Relaxed structures: Pb2GeSi5

A uniaxial stress strained Pb2GeSi5 along [010]. Positive strain is tensile. Indices refer to the conventional cell of the ordered crystal (Cm). On the hexagonal axes of the simpler crystal in which Si and Ge aren't told apart, [010] is of the type <11-20>. The atoms and the rest of the lattice relaxed, so that the only stress is the imposed one.

Pb2GeSi5 (Cm), relaxed in r2SCAN (VASP):
{"group": "Cm", "cell": {"a": 8.168, "b": 8.27, "c": 5.834, "beta": 90.55}, "sites": [["Ge", "2a", 0.4875, 0.5, 0.0161], ["Pb", "2a", 0.0131, 0.5, 0.0153], ["Pb", "2a", 0.2375, 0, 0.7287], ["Si", "2a", 0.2604, 0.5, 0.7332], ["Si", "4b", 0.2511, 0.2657, 0.4869], ["Si", "4b", 0.4996, 0.2614, 0.2665]]}

Pb2GeSi5 (Cm), -1% uniaxial strain along [010], relaxed in r2SCAN (VASP):
{"group": "Cm", "cell": {"a": 8.175, "b": 8.188, "c": 5.856, "beta": 90.55}, "sites": [["Ge", "2a", 0.0133, 0, 0.9836], ["Pb", "2a", 0.2632, 0.5, 0.2687], ["Pb", "2a", 0.4862, 0, 0.9869], ["Si", "2a", 0.2391, 0, 0.2674], ["Si", "4b", 0.0004, 0.239, 0.733], ["Si", "4b", 0.2488, 0.2348, 0.5137]]}

Pb2GeSi5 (Cm), -1% uniaxial strain along [010], relaxed in PBEsol (VASP):
{"group": "Cm", "cell": {"a": 8.128, "b": 8.175, "c": 5.84, "beta": 90.87}, "sites": [["Ge", "2a", 0.0133, 0, 0.9693], ["Pb", "2a", 0.2812, 0.5, 0.2843], ["Pb", "2a", 0.4987, 0, 0.0007], ["Si", "2a", 0.237, 0, 0.2577], ["Si", "4b", 0.2411, 0.2292, 0.5127], ["Si", "4b", 0.4938, 0.2556, 0.7313]]}

Pb2GeSi5 (Cm), -2% uniaxial strain along [010], relaxed in r2SCAN (VASP):
{"group": "Cm", "cell": {"a": 8.183, "b": 8.105, "c": 5.879, "beta": 90.58}, "sites": [["Ge", "2a", 0.4862, 0.5, 0.0169], ["Pb", "2a", 0.0144, 0.5, 0.0107], ["Pb", "2a", 0.2359, 0, 0.7335], ["Si", "2a", 0.2614, 0.5, 0.7324], ["Si", "4b", 0.2514, 0.2649, 0.4857], ["Si", "4b", 0.4997, 0.2605, 0.2676]]}

Pb2GeSi5 (Cm), -2% uniaxial strain along [010], relaxed in PBEsol (VASP):
{"group": "Cm", "cell": {"a": 8.133, "b": 8.092, "c": 5.861, "beta": 90.91}, "sites": [["Ge", "2a", 0.4857, 0.5, 0.0337], ["Pb", "2a", 0.0001, 0.5, 0.9942], ["Pb", "2a", 0.2149, 0, 0.7163], ["Si", "2a", 0.264, 0.5, 0.7433], ["Si", "4b", 0.0073, 0.2462, 0.2695], ["Si", "4b", 0.2603, 0.271, 0.4867]]}

Pb2GeSi5 (Cm), -3% uniaxial strain along [010], relaxed in r2SCAN (VASP):
{"group": "Cm", "cell": {"a": 8.19, "b": 8.022, "c": 5.901, "beta": 90.58}, "sites": [["Ge", "2a", 0.4854, 0.5, 0.0177], ["Pb", "2a", 0.0147, 0.5, 0.0078], ["Pb", "2a", 0.2347, 0, 0.7356], ["Si", "2a", 0.2621, 0.5, 0.7322], ["Si", "4b", 0.2517, 0.2645, 0.485], ["Si", "4b", 0.4999, 0.2597, 0.2683]]}

Pb2GeSi5 (Cm), -3% uniaxial strain along [010], relaxed in PBEsol (VASP):
{"group": "Cm", "cell": {"a": 8.138, "b": 8.01, "c": 5.883, "beta": 90.97}, "sites": [["Ge", "2a", 0.4848, 0.5, 0.0362], ["Pb", "2a", 0.2118, 0, 0.7176], ["Pb", "2a", 0.4995, 0, 0.9896], ["Si", "2a", 0.2651, 0.5, 0.7439], ["Si", "4b", 0.008, 0.248, 0.2703], ["Si", "4b", 0.2614, 0.2711, 0.486]]}

Pb2GeSi5 (Cm), -3% uniaxial strain along [010], other dimensions held, relaxed in r2SCAN (VASP):
{"group": "Cm", "cell": {"a": 8.168, "b": 8.022, "c": 5.833, "beta": 90.55}, "sites": [["Ge", "2a", 0.4855, 0.5, 0.0185], ["Pb", "2a", 0.0138, 0.5, 0.0075], ["Pb", "2a", 0.2337, 0, 0.734], ["Si", "2a", 0.2622, 0.5, 0.7332], ["Si", "4b", 0.0003, 0.2404, 0.2684], ["Si", "4b", 0.2521, 0.2651, 0.485]]}

Pb2GeSi5 (Cm), -3% uniaxial strain along [010], other dimensions held, relaxed in PBEsol (VASP):
{"group": "Cm", "cell": {"a": 8.118, "b": 8.01, "c": 5.817, "beta": 90.87}, "sites": [["Ge", "2a", 0.4848, 0.5, 0.0407], ["Pb", "2a", 0.2065, 0, 0.7122], ["Pb", "2a", 0.4953, 0, 0.9855], ["Si", "2a", 0.2654, 0.5, 0.7474], ["Si", "4b", 0.0103, 0.2498, 0.2705], ["Si", "4b", 0.2637, 0.2726, 0.4867]]}
